Computed properties of BaAu2Si (Pmmn)

This crystal was built from BaNi2Si (Pmmn) by replacing Ni by Au.

r2SCAN: meta-GGA DFT (our DFT code), gave the structure
HSE06: hybrid DFT (our DFT code), relaxed for itself
PBEsol: plane-wave DFT (our DFT code), relaxed for itself
SevenNet-l3i5: machine-learned potential, relaxed for itself

Computing times, on virtual CPUs of a shared AMD EPYC server
Method | k-points | One run
r2SCAN (our DFT code) | 10×6×7 | 2.1 min on 1 CPU
PBEsol (our DFT code) | 10×6×7 | 91 s on 1 CPU
r2SCAN+rVV10 (our DFT code) | 10×6×7 | 60 s on 2 CPUs
mBEEF (VASP) | 10×6×7 | not given
HSE06 (our DFT code) | 8×5×6 | 1.7 min on 8 CPUs
SevenNet-l3i5 | n/a | under 1 s on 1 CPU
One run is the wall time to compute the 8-atom cell from scratch, at fixed geometry with those k-points, plus any analysis of its bands, orbitals and charges, which differs between methods.

HSE06 tends to make a metal's bands too wide and its moments too large, so a GGA is often nearer to measurement. The density of states is a broadened average over interpolated bands, and can be 20% or more from the value at the Fermi level itself.

The crystal is orthorhombic (Pmmn). Its primitive cell in POSCAR format:
BaAu2Si
1.0
4.5524 0 0
0 6.9911 0
0 0 6.3364
Si Au Ba
2 4 2
Direct
0.5 0 0.4148
0 0.5 0.5852
0.5 0.2977 0.6385
0 0.2023 0.3615
0.5 0.7023 0.6385
0 0.7977 0.3615
0.5 0.5 0.122
0 0 0.878

At 0 K, PBEsol finds an imaginary vibration in a supercell of 96 atoms, which may only come from too few k-points.

Property | r2SCAN | HSE06 | PBEsol | SevenNet-l3i5
Formation energy (eV/atom) | −0.490 | −0.426 | −0.477 | −0.544
Volume per atom (Å³) | 25.21 | 25.66 | 24.26 | 25.88
Bulk modulus (GPa) | n/a | n/a | 51 | 49
Density of states at E_F (states/eV per atom) | 0.50 | 0.38 | 0.50 | n/a
Shear modulus (GPa) | n/a | n/a | 11 | 13
Debye temperature from elasticity (K) | n/a | n/a | 126 | 135
Highest phonon at Γ (cm⁻¹) | n/a | 297 | 274 | 246

It has no band gap in r2SCAN. It has none in HSE06 either.